Computed properties of TaTiMn4B2 (Amm2)

TaTiMn4B2 was modelled from TaCo2B (P21/c) by replacing Co by Mn, then making a 1 + 1 superlattice of Ta and Ti (001) planes.

Method
Our DFT code relaxed the cell in PBEsol, with our DFT code's soft PAW datasets, plane waves to 420 eV, Gaussian smearing of 0.1 eV. That geometry also served for r2SCAN (VASP). A copy was also relaxed with the machine-learned potential MACE-MPA-0.

Computing times, on virtual CPUs of a shared AMD EPYC server
Method | k-points | One run
PBEsol (our DFT code) | 12×12×5 | 2.3 min on 1 CPU
r2SCAN (VASP) | 12×12×5 | not given
mBEEF (VASP) | 12×12×5 | not given
MACE-MPA-0 | n/a | under 1 s on 1 CPU
One run is the wall time to compute the 8-atom cell from scratch, at fixed geometry with those k-points, plus any analysis of its bands, orbitals and charges, which differs between methods.

The formation energy's elemental references include antiferromagnetic fcc Mn. The density of states is a broadened average over interpolated bands, and can be 20% or more from the value at the Fermi level itself. The spins were started parallel, and another order may lie lower.

Structure
data_TaTiMn4B2
_symmetry_space_group_name_H-M 'Amm2'
_symmetry_Int_Tables_number 38
_cell_length_a 6.598
_cell_length_b 2.924
_cell_length_c 8.725
_cell_angle_alpha 90
_cell_angle_beta 90
_cell_angle_gamma 90
loop_
_atom_site_label
_atom_site_fract_x
_atom_site_fract_y
_atom_site_fract_z
B1 0.5 0 0.7689
B2 0 0 0.2359
Mn1 0.2996 0 0.3478
Mn2 0.1943 0 0.65
Ti1 0 0 0.9473
Ta1 0.5 0 0.0526

Properties
Property | PBEsol | MACE-MPA-0 | r2SCAN
Formation energy (eV/atom) | −0.537 | −0.505 | n/a
Spin moment per atom (μB) | 0.12 | n/a | 0.50
Volume per atom (Å³) | 10.52 | 10.95 | n/a
Bulk modulus (GPa) | n/a | 219 | n/a
Density of states within 0.4 eV of E_F (states/eV per atom) | 0.85 | n/a | 0.70

It has no band gap in PBEsol, and the states at the Fermi level are mainly Mn d. The hybrid HSE06 in our DFT code has no result, as its electronic state failed the program's own checks. The hybrid HISS in our DFT code has no result, as its electronic state failed the program's own checks.

Stability
At 0 K, MACE-MPA-0 finds no imaginary vibration in a supercell of 32 atoms.